Relaxed structures: Hf3SSe2Te3

In Hf3SSe2Te3, every Hf atom was replaced by Ti, Ge, Zr or Sn. Each began in the structure of Hf3SSe2Te3, and the atoms and the lattice relaxed within its symmetry.

Hf3SSe2Te3 (P3m1), relaxed in rev-vdW-DF2 (VASP):
{"group": "P3m1", "cell": {"a": 3.793, "c": 19.328}, "sites": [["Hf", "1b", "1/3", "2/3", 0.0081], ["Hf", "1b", "1/3", "2/3", 0.3101], ["Hf", "1b", "1/3", "2/3", 0.6714], ["S", "1a", 0, 0, 0.2434], ["Se", "1a", 0, 0, 0.9274], ["Se", "1c", "2/3", "1/3", 0.0886], ["Te", "1a", 0, 0, 0.5757], ["Te", "1c", "2/3", "1/3", 0.4083], ["Te", "1c", "2/3", "1/3", 0.767]]}

Ti3SSe2Te3 (P3m1), relaxed in rev-vdW-DF2 (VASP):
{"group": "P3m1", "cell": {"a": 3.606, "c": 19.003}, "sites": [["S", "1a", 0, 0, 0.2419], ["Se", "1a", 0, 0, 0.9285], ["Se", "1c", "2/3", "1/3", 0.0881], ["Te", "1a", 0, 0, 0.5801], ["Te", "1c", "2/3", "1/3", 0.4042], ["Te", "1c", "2/3", "1/3", 0.7689], ["Ti", "1b", "1/3", "2/3", 0.0084], ["Ti", "1b", "1/3", "2/3", 0.3054], ["Ti", "1b", "1/3", "2/3", 0.6746]]}

Ge3SSe2Te3 (P3m1), unstable to distortion according to a learned potential, relaxed in r2SCAN+rVV10 (VASP):
{"group": "P3m1", "cell": {"a": 3.672, "c": 19.266}, "sites": [["Ge", "1b", "1/3", "2/3", 0.009], ["Ge", "1b", "1/3", "2/3", 0.307], ["Ge", "1b", "1/3", "2/3", 0.6746], ["S", "1a", 0, 0, 0.2398], ["Se", "1a", 0, 0, 0.9315], ["Se", "1c", "2/3", "1/3", 0.0852], ["Te", "1a", 0, 0, 0.5821], ["Te", "1c", "2/3", "1/3", 0.4047], ["Te", "1c", "2/3", "1/3", 0.7662]]}

Ge3SSe2Te3 (P3m1), unstable to distortion according to a learned potential, relaxed in rev-vdW-DF2 (VASP):
{"group": "P3m1", "cell": {"a": 3.65, "c": 19.04}, "sites": [["Ge", "1b", "1/3", "2/3", 0.0073], ["Ge", "1b", "1/3", "2/3", 0.3022], ["Ge", "1b", "1/3", "2/3", 0.6764], ["S", "1a", 0, 0, 0.2333], ["Se", "1a", 0, 0, 0.9261], ["Se", "1c", "2/3", "1/3", 0.0865], ["Te", "1a", 0, 0, 0.5733], ["Te", "1c", "2/3", "1/3", 0.4215], ["Te", "1c", "2/3", "1/3", 0.7733]]}

Zr3SSe2Te3 (P3m1), relaxed in r2SCAN+rVV10 (VASP):
{"group": "P3m1", "cell": {"a": 3.863, "c": 19.375}, "sites": [["S", "1a", 0, 0, 0.2444], ["Se", "1a", 0, 0, 0.9288], ["Se", "1c", "2/3", "1/3", 0.0877], ["Te", "1a", 0, 0, 0.5766], ["Te", "1c", "2/3", "1/3", 0.4073], ["Te", "1c", "2/3", "1/3", 0.7659], ["Zr", "1b", "1/3", "2/3", 0.0083], ["Zr", "1b", "1/3", "2/3", 0.3097], ["Zr", "1b", "1/3", "2/3", 0.6712]]}

Zr3SSe2Te3 (P3m1), relaxed in rev-vdW-DF2 (VASP):
{"group": "P3m1", "cell": {"a": 3.816, "c": 19.254}, "sites": [["S", "1a", 0, 0, 0.2428], ["Se", "1a", 0, 0, 0.9258], ["Se", "1c", "2/3", "1/3", 0.0895], ["Te", "1a", 0, 0, 0.5741], ["Te", "1c", "2/3", "1/3", 0.4102], ["Te", "1c", "2/3", "1/3", 0.7685], ["Zr", "1b", "1/3", "2/3", 0.0078], ["Zr", "1b", "1/3", "2/3", 0.31], ["Zr", "1b", "1/3", "2/3", 0.6713]]}

Sn3SSe2Te3 (P3m1), relaxed in r2SCAN+rVV10 (VASP):
{"group": "P3m1", "cell": {"a": 3.941, "c": 19.295}, "sites": [["S", "1a", 0, 0, 0.2377], ["Se", "1a", 0, 0, 0.9309], ["Se", "1c", "2/3", "1/3", 0.0909], ["Sn", "1b", "1/3", "2/3", 0.0114], ["Sn", "1b", "1/3", "2/3", 0.31], ["Sn", "1b", "1/3", "2/3", 0.6721], ["Te", "1a", 0, 0, 0.5772], ["Te", "1c", "2/3", "1/3", 0.4033], ["Te", "1c", "2/3", "1/3", 0.7664]]}

Sn3SSe2Te3 (P3m1), relaxed in rev-vdW-DF2 (VASP):
{"group": "P3m1", "cell": {"a": 3.954, "c": 18.71}, "sites": [["S", "1a", 0, 0, 0.2343], ["Se", "1a", 0, 0, 0.9259], ["Se", "1c", "2/3", "1/3", 0.095], ["Sn", "1b", "1/3", "2/3", 0.0113], ["Sn", "1b", "1/3", "2/3", 0.3101], ["Sn", "1b", "1/3", "2/3", 0.6713], ["Te", "1a", 0, 0, 0.5693], ["Te", "1c", "2/3", "1/3", 0.4113], ["Te", "1c", "2/3", "1/3", 0.7714]]}

Ti3SSe2Te3 (P3m1), held on the lattice of Hf3SSe2Te3, relaxed in r2SCAN+rVV10 (VASP):
{"group": "P3m1", "cell": {"a": 3.831, "c": 19.416}, "sites": [["S", "1a", 0, 0, 0.2493], ["Se", "1a", 0, 0, 0.9348], ["Se", "1c", "2/3", "1/3", 0.0802], ["Te", "1a", 0, 0, 0.5878], ["Te", "1c", "2/3", "1/3", 0.3978], ["Te", "1c", "2/3", "1/3", 0.7623], ["Ti", "1b", "1/3", "2/3", 0.0076], ["Ti", "1b", "1/3", "2/3", 0.305], ["Ti", "1b", "1/3", "2/3", 0.6752]]}

Ti3SSe2Te3 (P3m1), held on the lattice of Hf3SSe2Te3, relaxed in rev-vdW-DF2 (VASP):
{"group": "P3m1", "cell": {"a": 3.793, "c": 19.322}, "sites": [["S", "1a", 0, 0, 0.249], ["Se", "1a", 0, 0, 0.9313], ["Se", "1c", "2/3", "1/3", 0.0808], ["Te", "1a", 0, 0, 0.586], ["Te", "1c", "2/3", "1/3", 0.4007], ["Te", "1c", "2/3", "1/3", 0.7648], ["Ti", "1b", "1/3", "2/3", 0.0062], ["Ti", "1b", "1/3", "2/3", 0.3056], ["Ti", "1b", "1/3", "2/3", 0.6755]]}
